Relaxed structures: LuGaAl2O6

In LuGaAl2O6, every Lu atom was replaced by Sc or Gd. Each began in the structure of LuGaAl2O6, and the atoms and the lattice relaxed within its symmetry.

LuGaAl2O6 (Cm), relaxed in rSCAN (GPAW):
{"group": "Cm", "cell": {"a": 12.498, "b": 3.118, "c": 5.877, "beta": 102.25}, "sites": [["Al", "2a", 0.0968, 0, 0.7994], ["Al", "2a", 0.4128, 0.5, 0.2083], ["Ga", "2a", 0.151, 0.5, 0.309], ["Lu", "2a", 0.3483, 0, 0.6794], ["O", "2a", 0.0261, 0.5, 0.7587], ["O", "2a", 0.1511, 0, 0.104], ["O", "2a", 0.1645, 0, 0.5574], ["O", "2a", 0.3214, 0.5, 0.4034], ["O", "2a", 0.3413, 0.5, 0.9196], ["O", "2a", 0.4867, 0, 0.2608]]}

LuGaAl2O6 (Cm), relaxed in PBE (SIESTA):
{"group": "Cm", "cell": {"a": 12.652, "b": 3.164, "c": 5.931, "beta": 102.28}, "sites": [["Al", "2a", 0.0967, 0, 0.7991], ["Al", "2a", 0.4125, 0.5, 0.2071], ["Ga", "2a", 0.15, 0.5, 0.3073], ["Lu", "2a", 0.3488, 0, 0.6802], ["O", "2a", 0.0263, 0.5, 0.7593], ["O", "2a", 0.1515, 0, 0.1048], ["O", "2a", 0.1653, 0, 0.5584], ["O", "2a", 0.3227, 0.5, 0.4062], ["O", "2a", 0.3403, 0.5, 0.9177], ["O", "2a", 0.4858, 0, 0.2599]]}

ScGaAl2O6 (Cm), relaxed in rSCAN (GPAW):
{"group": "Cm", "cell": {"a": 12.36, "b": 3.055, "c": 5.783, "beta": 102.8}, "sites": [["Al", "2a", 0.0921, 0, 0.7948], ["Al", "2a", 0.4126, 0.5, 0.2098], ["Ga", "2a", 0.1542, 0.5, 0.3114], ["O", "2a", 0.0171, 0.5, 0.7509], ["O", "2a", 0.1556, 0, 0.1001], ["O", "2a", 0.1674, 0, 0.5621], ["O", "2a", 0.3252, 0.5, 0.4178], ["O", "2a", 0.3416, 0.5, 0.9111], ["O", "2a", 0.4891, 0, 0.257], ["Sc", "2a", 0.3451, 0, 0.6849]]}

ScGaAl2O6 (Cm), relaxed in PBE (SIESTA):
{"group": "Cm", "cell": {"a": 12.502, "b": 3.093, "c": 5.834, "beta": 102.72}, "sites": [["Al", "2a", 0.0879, 0, 0.7906], ["Al", "2a", 0.4082, 0.5, 0.2058], ["Ga", "2a", 0.3468, 0, 0.6914], ["O", "2a", 0.0116, 0.5, 0.7441], ["O", "2a", 0.1592, 0, 0.0899], ["O", "2a", 0.1736, 0, 0.579], ["O", "2a", 0.3321, 0.5, 0.4374], ["O", "2a", 0.3431, 0.5, 0.8998], ["O", "2a", 0.4829, 0, 0.2481], ["Sc", "2a", 0.1546, 0.5, 0.314]]}

ScGaAl2O6 (Cm), held on the lattice of LuGaAl2O6, relaxed in PBEsol (VASP):
{"group": "Cm", "cell": {"a": 12.489, "b": 3.125, "c": 5.878, "beta": 102.36}, "sites": [["Al", "2a", 0.0912, 0, 0.7967], ["Al", "2a", 0.4132, 0.5, 0.2075], ["Ga", "2a", 0.1526, 0.5, 0.3108], ["O", "2a", 0.0186, 0.5, 0.7524], ["O", "2a", 0.1512, 0, 0.1038], ["O", "2a", 0.1682, 0, 0.5656], ["O", "2a", 0.3247, 0.5, 0.4153], ["O", "2a", 0.3466, 0.5, 0.9076], ["O", "2a", 0.4879, 0, 0.2586], ["Sc", "2a", 0.3458, 0, 0.6818]]}
